Computed properties of LiAuP2 (Cm)

The starting structure is a calculated one from the Alexandria database (agm002095006).

Method
The geometry is from PBEsol (Quantum ESPRESSO, 80 Ry cutoff) under symmetry constraints. Values from the machine-learned potential MACE-MPA-0, r2SCAN (VASP) and TM (VASP) follow a separate relaxation.

Computing times, on virtual CPUs of a shared Intel Xeon server
Method | k-points | One run
PBEsol (Quantum ESPRESSO) | 9×7×9 | 6.3 min on 2 CPUs
r2SCAN (VASP) | 9×7×9 | not given
TM (VASP) | 9×7×9 | not given
MACE-MPA-0 | n/a | under 1 s on 1 CPU
One run is the wall time to compute the 4-atom cell from scratch, at fixed geometry with those k-points, plus any analysis of its bands, orbitals and charges, which differs between methods.

The formation energy's elemental references include orthorhombic P. TM is Tao and Mo's meta-GGA, which comes from an expansion of the density matrix. TM typically makes a semiconductor's gap 1.0 eV too narrow. A review of the runs doubts the volume per atom, band gap and formation energy from PBEsol+D3(BJ) (SIESTA), as this method may have relaxed the cell to another structure than the given one.

Properties
Property | Method and value
Band gap (eV) | PBEsol gives 0.00, r2SCAN gives 0.17, TM gives 0.00
Formation energy (eV/atom) | PBEsol gives −0.312, MACE-MPA-0 gives −0.320, r2SCAN gives −0.391, TM gives −0.243
Volume per atom (Å³) | PBEsol gives 18.10, MACE-MPA-0 gives 19.91, r2SCAN gives 19.53, TM gives 18.39
Bulk modulus (GPa) | PBEsol gives 36, MACE-MPA-0 gives 39
Shear modulus (GPa) | PBEsol gives 20, MACE-MPA-0 gives 11
Debye temperature from elasticity (K) | PBEsol gives 231, MACE-MPA-0 gives 171
Highest TO phonon at Γ (cm⁻¹) | PBEsol gives 487, MACE-MPA-0 gives 412

It has no band gap in PBEsol. Local-orbital PBEsol+D3(BJ) in the program SIESTA disagrees on the volume per atom, giving 16.16 Å³.

Stability
At 0 K, PBEsol finds no imaginary vibration at the zone centre.

Structure
The crystal is monoclinic (Cm). Its primitive cell in extended XYZ format, in Å:
4
Lattice="0 3.2192 0 -2.1709 0 4.1003 5.539 -1.6096 -0.1028" pbc="T T T"
Li 3.345 1.61 3.997
P 3.393 1.61 1.155
P -1.141 1.61 2.407
Au 1.156 1.61 1.904